In4BAs2Sb3 (Cm)

In4BAs2Sb3 was built from In4AlAs2Sb3 (Cm; itself made from InSb by substitution) by replacing Al by B.

PBEsol: plane-wave DFT (VASP), gave the structure
PET-OMat-S+D3(BJ): machine-learned potential, relaxed for itself

Computing times, on virtual CPUs of a shared server
Method | k-points | One run
PBEsol (VASP) | 5×5×5 | 3.5 min on 2 CPUs
r2SCAN+rVV10 (VASP) | 5×5×5 | 6 min on 4 CPUs
PET-OMat-S+D3(BJ) | n/a | under 1 s on 1 CPU
One run is the wall time to compute the 10-atom cell from scratch, at fixed geometry with those k-points, plus any analysis of its bands, orbitals and charges, which differs between methods.

The crystal is monoclinic (Cm). Its primitive cell in extended XYZ format, in Å:
10
Lattice="0 -4.286 0 -7.0801 2.143 -0.0175 -1.9536 2.143 -9.2932" pbc="T T T"
B -3.331 -2.143 -1.895
As -5.371 -2.143 -2.327
As -5.255 0 -6.055
In -7.059 2.143 -0.27
In -6.259 0 -3.618
In -5.743 2.143 -7.501
In -2.731 0 -5.418
Sb -2.026 -2.143 -3.784
Sb -8.494 2.143 -7.891
Sb -2.745 0 -0.839

B has 1 As at 2.09 and 3 Sb at 2.30 to 2.46 Å.

Property | PBEsol | PET-OMat-S+D3(BJ)
Formation energy (eV/atom) | 0.057 | 0.073
Volume per atom (Å³) | 28.19 | 28.40
Bulk modulus (GPa) | n/a | 54

It has no band gap in PBEsol.

At 0 K, PET-OMat-S+D3(BJ) finds no imaginary vibration in a supercell of 80 atoms. In PBEsol it is unstable against its elements.